Relaxed structures: PdPt2Bi2

Biaxial strain was applied to PdPt2Bi2 in the (0001) plane. Positive strain is tensile. Indices refer to the conventional cell of the ordered crystal (R-3m). The atoms and the rest of the lattice relaxed, so that the only stress is the imposed one.

PdPt2Bi2 (R-3m), relaxed in LDA (VASP):
{"group": "R-3m", "cell": {"a": 4.166, "c": 20.513}, "sites": [["Bi", "6c", 0, 0, 0.4071], ["Pd", "3a", 0, 0, 0], ["Pt", "6c", 0, 0, 0.136]]}

PdPt2Bi2 (R-3m), relaxed in r2SCAN+SOC (our DFT code):
{"group": "R-3m", "cell": {"a": 4.194, "c": 21.034}, "sites": [["Bi", "6c", 0, 0, 0.4081], ["Pd", "3a", 0, 0, 0], ["Pt", "6c", 0, 0, 0.1354]]}

PdPt2Bi2 (R-3m), relaxed in OFR2 (VASP):
{"group": "R-3m", "cell": {"a": 4.181, "c": 20.801}, "sites": [["Bi", "6c", 0, 0, 0.4074], ["Pd", "3a", 0, 0, 0], ["Pt", "6c", 0, 0, 0.1355]]}

PdPt2Bi2 (R-3m), -2% biaxial strain in the (0001) plane, relaxed in r2SCAN (our DFT code):
{"group": "R-3m", "cell": {"a": 4.115, "c": 21.52}, "sites": [["Bi", "6c", 0, 0, 0.4072], ["Pd", "3a", 0, 0, 0], ["Pt", "6c", 0, 0, 0.1348]]}

PdPt2Bi2 (R-3m), -2% biaxial strain in the (0001) plane, relaxed in PBEsol (our DFT code):
{"group": "R-3m", "cell": {"a": 4.107, "c": 21.127}, "sites": [["Bi", "6c", 0, 0, 0.4069], ["Pd", "3a", 0, 0, 0], ["Pt", "6c", 0, 0, 0.1355]]}

PdPt2Bi2 (R-3m), -2% biaxial strain in the (0001) plane, relaxed in LDA (VASP):
{"group": "R-3m", "cell": {"a": 4.083, "c": 21.033}, "sites": [["Bi", "6c", 0, 0, 0.4064], ["Pd", "3a", 0, 0, 0], ["Pt", "6c", 0, 0, 0.1353]]}

PdPt2Bi2 (R-3m), -2% biaxial strain in the (0001) plane, relaxed in r2SCAN+SOC (our DFT code):
{"group": "R-3m", "cell": {"a": 4.11, "c": 21.551}, "sites": [["Bi", "6c", 0, 0, 0.4074], ["Pd", "3a", 0, 0, 0], ["Pt", "6c", 0, 0, 0.135]]}

PdPt2Bi2 (R-3m), -2% biaxial strain in the (0001) plane, relaxed in OFR2 (VASP):
{"group": "R-3m", "cell": {"a": 4.097, "c": 21.33}, "sites": [["Bi", "6c", 0, 0, 0.4067], ["Pd", "3a", 0, 0, 0], ["Pt", "6c", 0, 0, 0.135]]}

PdPt2Bi2 (R-3m), -2% biaxial strain in the (0001) plane, relaxed in HSE06 (our DFT code):
{"group": "R-3m", "cell": {"a": 4.101, "c": 21.402}, "sites": [["Bi", "6c", 0, 0, 0.4081], ["Pd", "3a", 0, 0, 0], ["Pt", "6c", 0, 0, 0.1346]]}

PdPt2Bi2 (R-3m), -1% biaxial strain in the (0001) plane, relaxed in r2SCAN (our DFT code):
{"group": "R-3m", "cell": {"a": 4.157, "c": 21.239}, "sites": [["Bi", "6c", 0, 0, 0.4076], ["Pd", "3a", 0, 0, 0], ["Pt", "6c", 0, 0, 0.1349]]}

PdPt2Bi2 (R-3m), -1% biaxial strain in the (0001) plane, relaxed in PBEsol (our DFT code):
{"group": "R-3m", "cell": {"a": 4.149, "c": 20.859}, "sites": [["Bi", "6c", 0, 0, 0.4072], ["Pd", "3a", 0, 0, 0], ["Pt", "6c", 0, 0, 0.1358]]}

PdPt2Bi2 (R-3m), -1% biaxial strain in the (0001) plane, relaxed in LDA (VASP):
{"group": "R-3m", "cell": {"a": 4.124, "c": 20.764}, "sites": [["Bi", "6c", 0, 0, 0.4068], ["Pd", "3a", 0, 0, 0], ["Pt", "6c", 0, 0, 0.1356]]}

PdPt2Bi2 (R-3m), -1% biaxial strain in the (0001) plane, relaxed in r2SCAN+SOC (our DFT code):
{"group": "R-3m", "cell": {"a": 4.152, "c": 21.277}, "sites": [["Bi", "6c", 0, 0, 0.4078], ["Pd", "3a", 0, 0, 0], ["Pt", "6c", 0, 0, 0.1351]]}

PdPt2Bi2 (R-3m), -1% biaxial strain in the (0001) plane, relaxed in OFR2 (VASP):
{"group": "R-3m", "cell": {"a": 4.139, "c": 21.051}, "sites": [["Bi", "6c", 0, 0, 0.4071], ["Pd", "3a", 0, 0, 0], ["Pt", "6c", 0, 0, 0.1352]]}

PdPt2Bi2 (R-3m), -1% biaxial strain in the (0001) plane, relaxed in HSE06 (our DFT code):
{"group": "R-3m", "cell": {"a": 4.143, "c": 21.167}, "sites": [["Bi", "6c", 0, 0, 0.4086], ["Pd", "3a", 0, 0, 0], ["Pt", "6c", 0, 0, 0.1348]]}

PdPt2Bi2 (R-3m), +1% biaxial strain in the (0001) plane, relaxed in r2SCAN (our DFT code):
{"group": "R-3m", "cell": {"a": 4.241, "c": 20.765}, "sites": [["Bi", "6c", 0, 0, 0.4084], ["Pd", "3a", 0, 0, 0], ["Pt", "6c", 0, 0, 0.1356]]}

PdPt2Bi2 (R-3m), +1% biaxial strain in the (0001) plane, relaxed in PBEsol (our DFT code):
{"group": "R-3m", "cell": {"a": 4.233, "c": 20.372}, "sites": [["Bi", "6c", 0, 0, 0.4079], ["Pd", "3a", 0, 0, 0], ["Pt", "6c", 0, 0, 0.1367]]}

PdPt2Bi2 (R-3m), +1% biaxial strain in the (0001) plane, relaxed in LDA (VASP):
{"group": "R-3m", "cell": {"a": 4.208, "c": 20.271}, "sites": [["Bi", "6c", 0, 0, 0.4074], ["Pd", "3a", 0, 0, 0], ["Pt", "6c", 0, 0, 0.1365]]}

PdPt2Bi2 (R-3m), +1% biaxial strain in the (0001) plane, relaxed in r2SCAN+SOC (our DFT code):
{"group": "R-3m", "cell": {"a": 4.236, "c": 20.801}, "sites": [["Bi", "6c", 0, 0, 0.4085], ["Pd", "3a", 0, 0, 0], ["Pt", "6c", 0, 0, 0.1358]]}

PdPt2Bi2 (R-3m), +1% biaxial strain in the (0001) plane, relaxed in OFR2 (VASP):
{"group": "R-3m", "cell": {"a": 4.222, "c": 20.562}, "sites": [["Bi", "6c", 0, 0, 0.4077], ["Pd", "3a", 0, 0, 0], ["Pt", "6c", 0, 0, 0.1359]]}

PdPt2Bi2 (R-3m), +1% biaxial strain in the (0001) plane, relaxed in HSE06 (our DFT code):
{"group": "R-3m", "cell": {"a": 4.227, "c": 20.734}, "sites": [["Bi", "6c", 0, 0, 0.4098], ["Pd", "3a", 0, 0, 0], ["Pt", "6c", 0, 0, 0.1355]]}

PdPt2Bi2 (R-3m), +2% biaxial strain in the (0001) plane, relaxed in r2SCAN (our DFT code):
{"group": "R-3m", "cell": {"a": 4.283, "c": 20.536}, "sites": [["Bi", "6c", 0, 0, 0.4088], ["Pd", "3a", 0, 0, 0], ["Pt", "6c", 0, 0, 0.1361]]}

PdPt2Bi2 (R-3m), +2% biaxial strain in the (0001) plane, relaxed in PBEsol (our DFT code):
{"group": "R-3m", "cell": {"a": 4.274, "c": 20.131}, "sites": [["Bi", "6c", 0, 0, 0.4081], ["Pd", "3a", 0, 0, 0], ["Pt", "6c", 0, 0, 0.1373]]}

PdPt2Bi2 (R-3m), +2% biaxial strain in the (0001) plane, relaxed in LDA (VASP):
{"group": "R-3m", "cell": {"a": 4.249, "c": 20.03}, "sites": [["Bi", "6c", 0, 0, 0.4076], ["Pd", "3a", 0, 0, 0], ["Pt", "6c", 0, 0, 0.1372]]}

PdPt2Bi2 (R-3m), +2% biaxial strain in the (0001) plane, relaxed in r2SCAN+SOC (our DFT code):
{"group": "R-3m", "cell": {"a": 4.278, "c": 20.574}, "sites": [["Bi", "6c", 0, 0, 0.4088], ["Pd", "3a", 0, 0, 0], ["Pt", "6c", 0, 0, 0.1363]]}

PdPt2Bi2 (R-3m), +2% biaxial strain in the (0001) plane, relaxed in OFR2 (VASP):
{"group": "R-3m", "cell": {"a": 4.264, "c": 20.324}, "sites": [["Bi", "6c", 0, 0, 0.408], ["Pd", "3a", 0, 0, 0], ["Pt", "6c", 0, 0, 0.1364]]}

PdPt2Bi2 (R-3m), +2% biaxial strain in the (0001) plane, relaxed in HSE06 (our DFT code):
{"group": "R-3m", "cell": {"a": 4.268, "c": 20.535}, "sites": [["Bi", "6c", 0, 0, 0.4103], ["Pd", "3a", 0, 0, 0], ["Pt", "6c", 0, 0, 0.136]]}

PdPt2Bi2 (R-3m), +2% biaxial strain in the (0001) plane, other dimensions held, relaxed in r2SCAN (our DFT code):
{"group": "R-3m", "cell": {"a": 4.283, "c": 20.996}, "sites": [["Bi", "6c", 0, 0, 0.4093], ["Pd", "3a", 0, 0, 0], ["Pt", "6c", 0, 0, 0.1353]]}

PdPt2Bi2 (R-3m), +2% biaxial strain in the (0001) plane, other dimensions held, relaxed in PBEsol (our DFT code):
{"group": "R-3m", "cell": {"a": 4.274, "c": 20.612}, "sites": [["Bi", "6c", 0, 0, 0.4087], ["Pd", "3a", 0, 0, 0], ["Pt", "6c", 0, 0, 0.1364]]}

PdPt2Bi2 (R-3m), +2% biaxial strain in the (0001) plane, other dimensions held, relaxed in LDA (VASP):
{"group": "R-3m", "cell": {"a": 4.249, "c": 20.515}, "sites": [["Bi", "6c", 0, 0, 0.4081], ["Pd", "3a", 0, 0, 0], ["Pt", "6c", 0, 0, 0.1362]]}

PdPt2Bi2 (R-3m), +2% biaxial strain in the (0001) plane, other dimensions held, relaxed in r2SCAN+SOC (our DFT code):
{"group": "R-3m", "cell": {"a": 4.278, "c": 21.034}, "sites": [["Bi", "6c", 0, 0, 0.4093], ["Pd", "3a", 0, 0, 0], ["Pt", "6c", 0, 0, 0.1356]]}

PdPt2Bi2 (R-3m), +2% biaxial strain in the (0001) plane, other dimensions held, relaxed in OFR2 (VASP):
{"group": "R-3m", "cell": {"a": 4.264, "c": 20.802}, "sites": [["Bi", "6c", 0, 0, 0.4085], ["Pd", "3a", 0, 0, 0], ["Pt", "6c", 0, 0, 0.1356]]}

PdPt2Bi2 (R-3m), +2% biaxial strain in the (0001) plane, other dimensions held, relaxed in HSE06 (our DFT code):
{"group": "R-3m", "cell": {"a": 4.268, "c": 20.944}, "sites": [["Bi", "6c", 0, 0, 0.4108], ["Pd", "3a", 0, 0, 0], ["Pt", "6c", 0, 0, 0.1354]]}
